Relaxed structures: Ti3B4

The amount of Fe in Ti3B4 was varied, by putting it in place of one Ti atom (12-fold site) in cells of 35 and 14 atoms. In each cell the atoms and the lattice relaxed.

Fe substituting for Ti (12-fold site) in Ti3B4 (Immm), 6.67% Fe, spin-polarized, relaxed in r2SCAN:
{"group": "C2/m", "cell": {"a": 9.649, "b": 13.669, "c": 6.877, "beta": 132.03}, "sites": [["B", "4g", 0, 0.4356, 0], ["B", "4h", 0, 0.1317, 0.5], ["B", "8j", 0.1005, 0.3681, 0.9005], ["B", "8j", 0.1017, 0.0642, 0.4027], ["B", "8j", 0.199, 0.4355, 0.7984], ["B", "8j", 0.2014, 0.1326, 0.302], ["Fe", "2a", 0, 0, 0], ["Ti", "4h", 0, 0.315, 0.5], ["Ti", "4i", 0.0975, 0.5, 0.3966], ["Ti", "4i", 0.1994, 0, 0.7991], ["Ti", "8j", 0.0996, 0.1842, 0.9011], ["Ti", "8j", 0.2005, 0.3149, 0.3007]]}

Fe substituting for Ti (12-fold site) in Ti3B4 (Immm), 6.67% Fe, spin-polarized, relaxed in PBEsol:
{"group": "C2/m", "cell": {"a": 9.6, "b": 13.597, "c": 6.828, "beta": 132.47}, "sites": [["B", "4g", 0, 0.4356, 0], ["B", "4h", 0, 0.1318, 0.5], ["B", "8j", 0.1009, 0.0645, 0.3999], ["B", "8j", 0.1011, 0.368, 0.9014], ["B", "8j", 0.1998, 0.1323, 0.2994], ["B", "8j", 0.2007, 0.4356, 0.8006], ["Fe", "2a", 0, 0, 0], ["Ti", "4h", 0, 0.3153, 0.5], ["Ti", "4i", 0.0974, 0.5, 0.3975], ["Ti", "4i", 0.1992, 0, 0.7965], ["Ti", "8j", 0.1, 0.1853, 0.9006], ["Ti", "8j", 0.2004, 0.3146, 0.3011]]}

Fe substituting for Ti (12-fold site) in Ti3B4 (Immm), 16.7% Fe, spin-polarized, relaxed in r2SCAN:
{"group": "C2/m", "cell": {"a": 4.442, "b": 13.573, "c": 4.443, "beta": 94.25}, "sites": [["B", "4g", 0, 0.436, 0], ["B", "4h", 0, 0.064, 0.5], ["B", "8j", 0.2467, 0.3672, 0.2532], ["Fe", "2a", 0, 0, 0], ["Ti", "2d", 0, 0.5, 0.5], ["Ti", "8j", 0.2476, 0.184, 0.2487]]}

Fe substituting for Ti (12-fold site) in Ti3B4 (Immm), 16.7% Fe, spin-polarized, relaxed in PBEsol:
{"group": "C2/m", "cell": {"a": 4.388, "b": 13.485, "c": 4.388, "beta": 93.19}, "sites": [["B", "4g", 0, 0.4362, 0], ["B", "4h", 0, 0.0639, 0.5], ["B", "8j", 0.2469, 0.3679, 0.2532], ["Fe", "2a", 0, 0, 0], ["Ti", "2d", 0, 0.5, 0.5], ["Ti", "8j", 0.2483, 0.1843, 0.2481]]}
